Relaxed structures: Ti4PdAu

In Ti4PdAu, every Au atom was replaced by Co, Ni or Zn. Each began in the structure of Ti4PdAu, and the atoms and the lattice relaxed within its symmetry.

Ti4PdAu (Cmmm), relaxed in r2SCAN (our DFT code):
{"group": "Cmmm", "cell": {"a": 4.171, "b": 11.363, "c": 4.172}, "sites": [["Au", "2a", 0, 0, 0], ["Pd", "2c", 0, 0.5, 0.5], ["Ti", "4i", 0, 0.3332, 0], ["Ti", "4j", 0, 0.1676, 0.5]]}

Ti4PdAu (Cmmm), relaxed in PBEsol (our DFT code):
{"group": "Cmmm", "cell": {"a": 4.131, "b": 11.303, "c": 4.132}, "sites": [["Au", "2a", 0, 0, 0], ["Pd", "2c", 0, 0.5, 0.5], ["Ti", "4i", 0, 0.3329, 0], ["Ti", "4j", 0, 0.1677, 0.5]]}

Ti4PdAu (Cmmm), relaxed in OFR2 (VASP):
{"group": "Cmmm", "cell": {"a": 4.149, "b": 11.294, "c": 4.15}, "sites": [["Au", "2a", 0, 0, 0], ["Pd", "2c", 0, 0.5, 0.5], ["Ti", "4i", 0, 0.3333, 0], ["Ti", "4j", 0, 0.1674, 0.5]]}

Ti4PdAu (Cmmm), relaxed in HISS (our DFT code):
{"group": "Cmmm", "cell": {"a": 4.144, "b": 11.376, "c": 4.148}, "sites": [["Au", "2a", 0, 0, 0], ["Pd", "2c", 0, 0.5, 0.5], ["Ti", "4i", 0, 0.3319, 0], ["Ti", "4j", 0, 0.1686, 0.5]]}

Ti4PdAu (Cmmm), relaxed in HSE06 (our DFT code):
{"group": "Cmmm", "cell": {"a": 4.155, "b": 11.385, "c": 4.162}, "sites": [["Au", "2a", 0, 0, 0], ["Pd", "2c", 0, 0.5, 0.5], ["Ti", "4i", 0, 0.3321, 0], ["Ti", "4j", 0, 0.1683, 0.5]]}

Ti4CoPd (Cmmm), relaxed in PBEsol (our DFT code):
{"group": "Cmmm", "cell": {"a": 4.284, "b": 9.628, "c": 4.273}, "sites": [["Co", "2a", 0, 0, 0], ["Pd", "2c", 0, 0.5, 0.5], ["Ti", "4i", 0, 0.3388, 0], ["Ti", "4j", 0, 0.1593, 0.5]]}

Ti4CoPd (Cmmm), relaxed in OFR2 (VASP):
{"group": "Cmmm", "cell": {"a": 4.28, "b": 9.728, "c": 4.27}, "sites": [["Co", "2a", 0, 0, 0], ["Pd", "2c", 0, 0.5, 0.5], ["Ti", "4i", 0, 0.3391, 0], ["Ti", "4j", 0, 0.159, 0.5]]}

Ti4CoPd (Cmmm), relaxed in HSE06 (our DFT code):
{"group": "Cmmm", "cell": {"a": 4.222, "b": 10.104, "c": 4.211}, "sites": [["Co", "2a", 0, 0, 0], ["Pd", "2c", 0, 0.5, 0.5], ["Ti", "4i", 0, 0.3372, 0], ["Ti", "4j", 0, 0.1603, 0.5]]}

Ti4NiPd (Cmmm), relaxed in PBEsol (our DFT code):
{"group": "Cmmm", "cell": {"a": 4.296, "b": 9.686, "c": 4.292}, "sites": [["Ni", "2a", 0, 0, 0], ["Pd", "2c", 0, 0.5, 0.5], ["Ti", "4i", 0, 0.3385, 0], ["Ti", "4j", 0, 0.1608, 0.5]]}

Ti4NiPd (Cmmm), relaxed in OFR2 (VASP):
{"group": "Cmmm", "cell": {"a": 4.294, "b": 9.783, "c": 4.289}, "sites": [["Ni", "2a", 0, 0, 0], ["Pd", "2c", 0, 0.5, 0.5], ["Ti", "4i", 0, 0.3387, 0], ["Ti", "4j", 0, 0.1605, 0.5]]}

Ti4NiPd (Cmmm), relaxed in HSE06 (our DFT code):
{"group": "Cmmm", "cell": {"a": 4.288, "b": 9.915, "c": 4.283}, "sites": [["Ni", "2a", 0, 0, 0], ["Pd", "2c", 0, 0.5, 0.5], ["Ti", "4i", 0, 0.3378, 0], ["Ti", "4j", 0, 0.1615, 0.5]]}

Ti4ZnPd (Cmmm), relaxed in PBEsol (our DFT code):
{"group": "Cmmm", "cell": {"a": 4.104, "b": 11.169, "c": 4.1}, "sites": [["Pd", "2c", 0, 0.5, 0.5], ["Ti", "4i", 0, 0.3344, 0], ["Ti", "4j", 0, 0.1658, 0.5], ["Zn", "2a", 0, 0, 0]]}

Ti4ZnPd (Cmmm), relaxed in OFR2 (VASP):
{"group": "Cmmm", "cell": {"a": 4.126, "b": 11.135, "c": 4.125}, "sites": [["Pd", "2c", 0, 0.5, 0.5], ["Ti", "4i", 0, 0.3347, 0], ["Ti", "4j", 0, 0.1652, 0.5], ["Zn", "2a", 0, 0, 0]]}

Ti4ZnPd (Cmmm), relaxed in HISS (our DFT code):
{"group": "Cmmm", "cell": {"a": 4.136, "b": 11.195, "c": 4.135}, "sites": [["Pd", "2c", 0, 0.5, 0.5], ["Ti", "4i", 0, 0.3325, 0], ["Ti", "4j", 0, 0.1669, 0.5], ["Zn", "2a", 0, 0, 0]]}

Ti4ZnPd (Cmmm), relaxed in HSE06 (our DFT code):
{"group": "Cmmm", "cell": {"a": 4.145, "b": 11.233, "c": 4.143}, "sites": [["Pd", "2c", 0, 0.5, 0.5], ["Ti", "4i", 0, 0.3327, 0], ["Ti", "4j", 0, 0.1668, 0.5], ["Zn", "2a", 0, 0, 0]]}

Ti4NiPd (Cmmm), held on the lattice of Ti4PdAu, relaxed in r2SCAN (our DFT code):
{"group": "Cmmm", "cell": {"a": 4.171, "b": 11.366, "c": 4.172}, "sites": [["Ni", "2a", 0, 0, 0], ["Pd", "2c", 0, 0.5, 0.5], ["Ti", "4i", 0, 0.3383, 0], ["Ti", "4j", 0, 0.161, 0.5]]}

Ti4NiPd (Cmmm), held on the lattice of Ti4PdAu, relaxed in PBEsol (our DFT code):
{"group": "Cmmm", "cell": {"a": 4.131, "b": 11.305, "c": 4.131}, "sites": [["Ni", "2a", 0, 0, 0], ["Pd", "2c", 0, 0.5, 0.5], ["Ti", "4i", 0, 0.3379, 0], ["Ti", "4j", 0, 0.1613, 0.5]]}

Ti4NiPd (Cmmm), held on the lattice of Ti4PdAu, relaxed in OFR2 (VASP):
{"group": "Cmmm", "cell": {"a": 4.151, "b": 11.291, "c": 4.15}, "sites": [["Ni", "2a", 0, 0, 0], ["Pd", "2c", 0, 0.5, 0.5], ["Ti", "4i", 0, 0.3383, 0], ["Ti", "4j", 0, 0.1608, 0.5]]}

Ti4NiPd (Cmmm), held on the lattice of Ti4PdAu, relaxed in HSE06 (our DFT code):
{"group": "Cmmm", "cell": {"a": 4.155, "b": 11.386, "c": 4.161}, "sites": [["Ni", "2a", 0, 0, 0], ["Pd", "2c", 0, 0.5, 0.5], ["Ti", "4i", 0, 0.3365, 0], ["Ti", "4j", 0, 0.1628, 0.5]]}
